Computed properties of PtNi3Al8 (C222)

PtNi3Al8 was built from PtCu3Al8 (C222; itself made from Al2Cu by substitution) by replacing Cu by Ni.

We optimised the atoms and lattice with plane-wave PBEsol in VASP, keeping the symmetry. For comparison we relaxed it with the machine-learned potential PET-OMat-S.

Computing times, on virtual CPUs of a shared server
Method | k-points | One run
PBEsol (VASP) | 8×8×4 | 3 min on 2 CPUs
PET-OMat-S | n/a | under 1 s on 1 CPU
One run is the wall time to compute the 12-atom cell from scratch, at fixed geometry with those k-points, plus any analysis of its bands, orbitals and charges, which differs between methods.

The density of states is a broadened average over interpolated bands, and can be 20% or more from the value at the Fermi level itself. The properties listed below are for a state with no moment on Ni.

The crystal is orthorhombic (C222). Its primitive cell in POSCAR format:
PtNi3Al8
1.0
0 -4.1602 2.4766
0 4.1602 2.4766
-8.3145 0 0
Al Ni Pt
8 3 1
Direct
0.6743 0.8397 0.7568
0 0.5 0.5891
0 0.5 0.9233
0.3257 0.1603 0.7568
0.1603 0.3257 0.2432
0.5 0 0.0767
0.5 0 0.4109
0.8397 0.6743 0.2432
0.5 0.5 0
0 0 0
0 0 0.5
0.5 0.5 0.5

Property | Method and value
Formation energy (eV/atom) | PBEsol gives −0.535, PET-OMat-S gives −0.510
Volume per atom (Å³) | PBEsol gives 14.28, PET-OMat-S gives 14.77
Bulk modulus (GPa) | PET-OMat-S gives 107
Density of states within 0.4 eV of E_F (states/eV per atom) | PBEsol gives 0.41

It has no band gap in PBEsol, and the states at the Fermi level are mainly Ni d and Al p. The force field EAM disagrees on the volume per atom, giving 15.88 Å³.

At 0 K, PET-OMat-S finds no imaginary vibration in a supercell of 48 atoms.